Hf2TiNbN4 (P2/m)

The starting structure is that of TiN (Fm-3m), with 1/2 of the Ti replaced by Hf and 1/4 of the Ti replaced by Nb in one ordered arrangement.

How was it computed?
Our DFT code relaxed the cell in r2SCAN, with our DFT code's soft PAW datasets, plane waves to 500 eV, Gaussian smearing of 0.1 eV. A copy was also relaxed with PBEsol (our DFT code) and the machine-learned potential MACE-MPA-0.

Computing times, on virtual CPUs of a shared AMD EPYC server
Method | k-points | One run
r2SCAN (our DFT code) | 8×13×8 | 2.1 min on 1 CPU
PBEsol (our DFT code) | 8×13×8 | 78 s on 1 CPU
TM (VASP) | 8×13×8 | not given
r2SCAN+SOC (our DFT code) | 8×13×8 | 2.8 min on 2 CPUs
HSE03 (our DFT code) | 7×11×7 | 43 s on 8 CPUs
HSE06 (our DFT code) | 7×11×7 | 63 s on 6 CPUs
MACE-MPA-0 | n/a | under 1 s on 1 CPU
One run is the wall time to compute the 8-atom cell from scratch, at fixed geometry with those k-points, plus any analysis of its bands, orbitals and charges, which differs between methods.

The density of states is a broadened average over interpolated bands, and can be 20% or more from the value at the Fermi level itself.

Where are the atoms?
The crystal is monoclinic, P2/m (No. 10), with a = 5.392 Å, b = 3.144 Å, c = 5.466 Å, β = 109.6°. Its sites are N 2m (0.749, 0, 0.243), 2n (0.247, 1/2, 0.242); Ti 1a (0, 0, 0); Nb 1f (0, 1/2, 1/2); Hf 1g (1/2, 0, 1/2), 1e (1/2, 1/2, 0).

What is known of its stability?
At 0 K, PBEsol finds an imaginary vibration in a supercell of 128 atoms, which may only come from too few k-points.

What does the calculation predict?
Property | r2SCAN | PBEsol | MACE-MPA-0
Formation energy (eV/atom) | −1.709 | −1.706 | −1.596
Volume per atom (Å³) | 10.91 | 10.69 | 11.02
Bulk modulus (GPa) | n/a | 292 | 270
Density of states at E_F (states/eV per atom) | 0.38 | 0.38 | n/a
Shear modulus (GPa) | n/a | 177 | 120
Debye temperature from elasticity (K) | n/a | 608 | 507
Highest phonon at Γ (cm⁻¹) | n/a | 576 | 530

It has no band gap in r2SCAN, and the states at the Fermi level are mainly Ti d and Nb d. It has none in HSE03 or HSE06 either.